Relaxed structures: Al2S2ClBr

In Al2S2ClBr, a fraction x of the Cl atoms was replaced by I. Every composition used one cell of 12 atoms with 2 of these sites, and the atoms and the lattice relaxed.

Al4S4IClBr2 (P1), relaxed in rVV10 (our DFT code):
12
Lattice="7.093 1.8694 -0.1375 4.3395 -1.8572 6.044 -0.0053 -7.4588 -0.006" pbc="T T T"
Al 7.02 -5.587 -0.108
Al 7.002 -1.859 -0.132
S 2.137 -3.724 0.772
S 2.156 -0.008 0.792
Br 5.385 -5.59 1.485
Br 5.416 -1.851 1.51
I 8.387 -3.727 3.673
Cl 8.184 0.003 3.983
S 4.458 -7.46 4.697
S 4.431 -3.707 4.702
Al 6.674 -7.454 5.467
Al 6.652 -3.719 5.461

Al4S4IClBr2 (P1), relaxed in r2SCAN+D3(BJ) (our DFT code):
12
Lattice="7.0755 1.8532 -0.0835 4.3776 -1.843 6.1635 -0.0047 -7.3965 -0.0049" pbc="T T T"
Al 7.02 -5.541 -0.052
Al 7.005 -1.844 -0.076
S 2.127 -3.692 0.769
S 2.143 -0.008 0.786
Br 5.405 -5.543 1.515
Br 5.43 -1.839 1.532
I 8.378 -3.696 3.822
Cl 8.186 0.003 4.142
S 4.496 -7.399 4.834
S 4.47 -3.678 4.839
Al 6.683 -7.393 5.6
Al 6.663 -3.689 5.588

Al2S2IBr (P1), relaxed in HSE06+D3 (VASP):
12
Lattice="7.2659 1.8752 0.2546 4.7975 -1.8766 6.7798 0.0006 -7.503 0.0005" pbc="T T T"
Al 7.211 -5.628 0.346
Al 7.211 -1.876 0.345
S 2.139 -3.751 0.814
S 2.139 0 0.813
Br 5.594 -5.629 1.902
Br 5.594 -1.877 1.902
I 8.846 -3.752 4.549
I 8.846 0 4.548
S 4.892 -7.504 5.54
S 4.892 -3.752 5.54
Al 7.082 -7.504 6.26
Al 7.082 -3.752 6.26

Al2S2IBr (started in P1), relaxed in rVV10 (our DFT code):
{"group": "Cm", "cell": {"a": 14.314, "b": 3.792, "c": 6.819, "beta": 113.32}, "sites": [["Al", "2a", 0.0042, 0, 0.9896], ["Al", "2a", 0.3544, 0, 0.0853], ["Br", "2a", 0.0705, 0, 0.7348], ["I", "2a", 0.286, 0, 0.3697], ["S", "2a", 0.0316, 0.5, 0.2034], ["S", "2a", 0.326, 0.5, 0.8713]]}

Al2S2IBr (started in P1), relaxed in r2SCAN+D3(BJ) (our DFT code):
{"group": "Cm", "cell": {"a": 14.287, "b": 3.76, "c": 6.851, "beta": 112.04}, "sites": [["Al", "2a", 0.1442, 0.5, 0.9143], ["Al", "2a", 0.497, 0.5, 0.0105], ["Br", "2a", 0.4297, 0.5, 0.2597], ["I", "2a", 0.2144, 0.5, 0.6364], ["S", "2a", 0.1718, 0, 0.1229], ["S", "2a", 0.4702, 0, 0.8021]]}
